Crystal record: NbPdGe (P4/nmm)

This crystal was built from VPdGe (P4/nmm; itself made from PdNiGe by substitution) by replacing V by Nb.

Method
VASP relaxed the cell in r2SCAN, with PBE PAW potentials (Ge_d, Nb_sv, Pd), a 500 eV cutoff, Gaussian smearing of 0.1 eV. A copy was also relaxed with PBEsol (VASP) and the machine-learned potential PET-MAD-S 1.6.

Computing times, on virtual CPUs of a shared Intel Xeon server
Method | k-points | One run
r2SCAN (VASP) | 11×11×6 | 5.4 min on 1 CPU
PBEsol (VASP) | 11×11×6 | 3.1 min on 1 CPU
PET-MAD-S 1.6 | n/a | under 1 s on 1 CPU
One run is the wall time to compute the 6-atom cell from scratch, at fixed geometry with those k-points, plus any analysis of its bands, orbitals and charges, which differs between methods.

A machine-learned potential finds that this structure, once disturbed, distorts and gains at least 52 meV per atom. The density of states is a broadened average over interpolated bands, and can be 20% or more from the value at the Fermi level itself.

Structure
The crystal is tetragonal (P4/nmm). Its primitive cell in fractional coordinates:
a, b, c = 3.836, 3.836, 6.813 Å; α, β, γ = 90°, 90°, 90°
Nb 0.5 0.5 0
Nb 0 0 0
Ge 0.5 0 0.3075
Ge 0 0.5 0.6925
Pd 0.5 0 0.6818
Pd 0 0.5 0.3182

Stability
At 0 K, PET-MAD-S 1.6 finds almost no stiffness against one strain.

Properties
Property | Method and value
Formation energy (eV/atom) | r2SCAN gives −0.280, PBEsol gives −0.313, PET-MAD-S 1.6 gives −0.341
Volume per atom (Å³) | r2SCAN gives 16.70, PBEsol gives 16.33, PET-MAD-S 1.6 gives 16.65
Density of states at E_F (states/eV per atom) | r2SCAN gives 0.66, PBEsol gives 0.67

It has no band gap in r2SCAN, and the states at the Fermi level are mainly Nb d and Pd d.